Relaxed structures: MoMn2B4

In MoMn2B4, every Mn atom was replaced by Cu or Re. Each began in the structure of MoMn2B4, and the atoms and the lattice relaxed within its symmetry.

MoMn2B4 (Immm), spin-polarized, relaxed in r2SCAN (VASP):
{"group": "Immm", "cell": {"a": 3.007, "b": 3.087, "c": 12.897}, "sites": [["B", "4i", 0, 0, 0.4288], ["B", "4j", 0, 0.5, 0.1459], ["Mn", "4j", 0, 0.5, 0.3133], ["Mo", "2a", 0, 0, 0]]}

MoCu2B4 (Immm), relaxed in PBEsol (GPAW):
{"group": "Immm", "cell": {"a": 3.034, "b": 3.174, "c": 12.774}, "sites": [["B", "4i", 0, 0, 0.4288], ["B", "4j", 0, 0.5, 0.138], ["Cu", "4j", 0, 0.5, 0.3068], ["Mo", "2a", 0, 0, 0]]}

MoRe2B4 (Immm), unstable to distortion according to a learned potential, relaxed in PBEsol (GPAW):
{"group": "Immm", "cell": {"a": 2.946, "b": 3.383, "c": 13.19}, "sites": [["B", "4i", 0, 0, 0.4316], ["B", "4j", 0, 0.5, 0.1451], ["Mo", "2a", 0, 0, 0], ["Re", "4j", 0, 0.5, 0.3185]]}

MoRe2B4 (Immm), held on the lattice of MoMn2B4, relaxed in r2SCAN (VASP):
{"group": "Immm", "cell": {"a": 3.008, "b": 3.087, "c": 12.898}, "sites": [["B", "4i", 0, 0, 0.4344], ["B", "4j", 0, 0.5, 0.1402], ["Mo", "2a", 0, 0, 0], ["Re", "4j", 0, 0.5, 0.3182]]}

MoRe2B4 (Immm), held on the lattice of MoMn2B4, relaxed in PBEsol (GPAW):
{"group": "Immm", "cell": {"a": 2.996, "b": 3.053, "c": 12.767}, "sites": [["B", "4i", 0, 0, 0.4342], ["B", "4j", 0, 0.5, 0.1402], ["Mo", "2a", 0, 0, 0], ["Re", "4j", 0, 0.5, 0.3178]]}
